Crystal record: TaCrC2 (R-3m)

TaCrC2 was built from TaWC2 (R-3m; itself made from TaC by substitution) by replacing W by Cr.

Method
The geometry is from PBEsol (our DFT code, 420 eV cutoff) under symmetry constraints. Single-point runs followed with SCAN (VASP). Values from the machine-learned potential MACE-MPA-0 follow a separate relaxation.

Computing times, on virtual CPUs of a shared Intel Xeon (Granite Rapids) server
Method | k-points | One run
PBEsol (our DFT code) | 14×14×14 | 3.1 min on 1 CPU
SCAN (VASP) | 14×14×14 | not given
MACE-MPA-0 | n/a | under 1 s on 1 CPU
One run is the wall time to compute the 4-atom cell from scratch, at fixed geometry with those k-points, plus any analysis of its bands, orbitals and charges, which differs between methods.

The density of states is a broadened average over interpolated bands, and can be 20% or more from the value at the Fermi level itself. The formation energy's elemental references include diamond-cubic C. Bulk TaCrC2 was computed with parallel spins. At its relaxed geometry under PBEsol, the lower of two antiparallel starts ends within 15 meV per magnetic atom, so the true order is left open.

Structure
The crystal is trigonal (R-3m). Its primitive cell in JSON:
{"lattice_angstrom": [[1.5363, 0.887, 4.7701], [-1.5363, 0.887, 4.7701], [0.0, -1.7739, 4.7701]], "species": ["C", "C", "Ta", "Cr"], "fractional": [[0.2561, 0.2561, 0.2561], [0.7439, 0.7439, 0.7439], [0.5, 0.5, 0.5], [0.0, 0.0, 0.0]]}

Properties
Property | PBEsol | MACE-MPA-0 | SCAN
Formation energy (eV/atom) | −0.254 | −0.254 | n/a
Spin moment per atom (μB) | 0.40 | n/a | 0.56
Volume per atom (Å³) | 9.75 | 9.71 | n/a
Bulk modulus (GPa) | 293 | 279 | n/a
Density of states at E_F (states/eV per atom) | 0.50 | n/a | 0.35

It has no band gap in PBEsol, and the states at the Fermi level are mainly Cr d.

Stability
At 0 K, PBEsol finds no imaginary vibration at the zone centre, though MACE-MPA-0 finds it unstable, with imaginary vibration in a supercell of 32 atoms (down to 102i cm⁻¹).